Relaxed structures: V2AlC

In V2AlC, one C atom in 8 was replaced by O, Si or Ge. All runs used one cell of 32 atoms, in which the atoms and the lattice relaxed.

O substituting for C in V2AlC (P63/mmc), 1 in 8, relaxed in r2SCAN:
{"group": "P-3m1", "cell": {"a": 5.761, "c": 13.117}, "sites": [["Al", "2d", "1/3", "2/3", 0.7501], ["Al", "6i", 0.1667, 0.3333, 0.25], ["C", "1b", 0, 0, 0.5], ["C", "3e", 0, 0.5, 0], ["C", "3f", 0, 0.5, 0.5], ["O", "1a", 0, 0, 0], ["V", "2d", "1/3", "2/3", 0.0852], ["V", "2d", "1/3", "2/3", 0.4137], ["V", "6i", 0.1667, 0.3335, 0.586], ["V", "6i", 0.1685, 0.337, 0.9134]]}

O substituting for C in V2AlC (P63/mmc), 1 in 8, relaxed in PBEsol:
{"group": "P-3m1", "cell": {"a": 5.749, "c": 13.016}, "sites": [["Al", "2d", "1/3", "2/3", 0.7504], ["Al", "6i", 0.1667, 0.3333, 0.25], ["C", "1b", 0, 0, 0.5], ["C", "3e", 0, 0.5, 0], ["C", "3f", 0, 0.5, 0.5], ["O", "1a", 0, 0, 0], ["V", "2d", "1/3", "2/3", 0.0851], ["V", "2d", "1/3", "2/3", 0.4142], ["V", "6i", 0.1667, 0.3335, 0.5855], ["V", "6i", 0.1681, 0.3362, 0.9143]]}

Si substituting for C in V2AlC (P63/mmc), 1 in 8, relaxed in r2SCAN:
{"group": "P-3m1", "cell": {"a": 5.859, "c": 13.165}, "sites": [["Al", "2d", "1/3", "2/3", 0.7428], ["Al", "6i", 0.1686, 0.3371, 0.2519], ["C", "1b", 0, 0, 0.5], ["C", "3e", 0, 0.5, 0], ["C", "3f", 0, 0.5, 0.5], ["Si", "1a", 0, 0, 0], ["V", "2d", "1/3", "2/3", 0.085], ["V", "2d", "1/3", "2/3", 0.4164], ["V", "6i", 0.1662, 0.3324, 0.5841], ["V", "6i", 0.1801, 0.3601, 0.9067]]}

Si substituting for C in V2AlC (P63/mmc), 1 in 8, relaxed in PBEsol:
{"group": "P-3m1", "cell": {"a": 5.846, "c": 13.073}, "sites": [["Al", "2d", "1/3", "2/3", 0.7425], ["Al", "6i", 0.1685, 0.337, 0.2518], ["C", "1b", 0, 0, 0.5], ["C", "3e", 0, 0.5, 0], ["C", "3f", 0, 0.5, 0.5], ["Si", "1a", 0, 0, 0], ["V", "2d", "1/3", "2/3", 0.0844], ["V", "2d", "1/3", "2/3", 0.417], ["V", "6i", 0.1661, 0.3323, 0.5835], ["V", "6i", 0.1807, 0.3613, 0.9069]]}

Ge substituting for C in V2AlC (P63/mmc), 1 in 8, relaxed in r2SCAN:
{"group": "P-3m1", "cell": {"a": 5.871, "c": 13.206}, "sites": [["Al", "2d", "1/3", "2/3", 0.741], ["Al", "6i", 0.1689, 0.3378, 0.2525], ["C", "1b", 0, 0, 0.5], ["C", "3e", 0, 0.5, 0], ["C", "3f", 0, 0.5, 0.5], ["Ge", "1a", 0, 0, 0], ["V", "2d", "1/3", "2/3", 0.0845], ["V", "2d", "1/3", "2/3", 0.4167], ["V", "6i", 0.1661, 0.3323, 0.5836], ["V", "6i", 0.1828, 0.3656, 0.9048]]}

Ge substituting for C in V2AlC (P63/mmc), 1 in 8, relaxed in PBEsol:
{"group": "P-3m1", "cell": {"a": 5.856, "c": 13.113}, "sites": [["Al", "2d", "1/3", "2/3", 0.7406], ["Al", "6i", 0.1688, 0.3377, 0.2524], ["C", "1b", 0, 0, 0.5], ["C", "3e", 0, 0.5, 0], ["C", "3f", 0, 0.5, 0.5], ["Ge", "1a", 0, 0, 0], ["V", "2d", "1/3", "2/3", 0.0841], ["V", "2d", "1/3", "2/3", 0.4173], ["V", "6i", 0.1661, 0.3322, 0.583], ["V", "6i", 0.1833, 0.3667, 0.905]]}
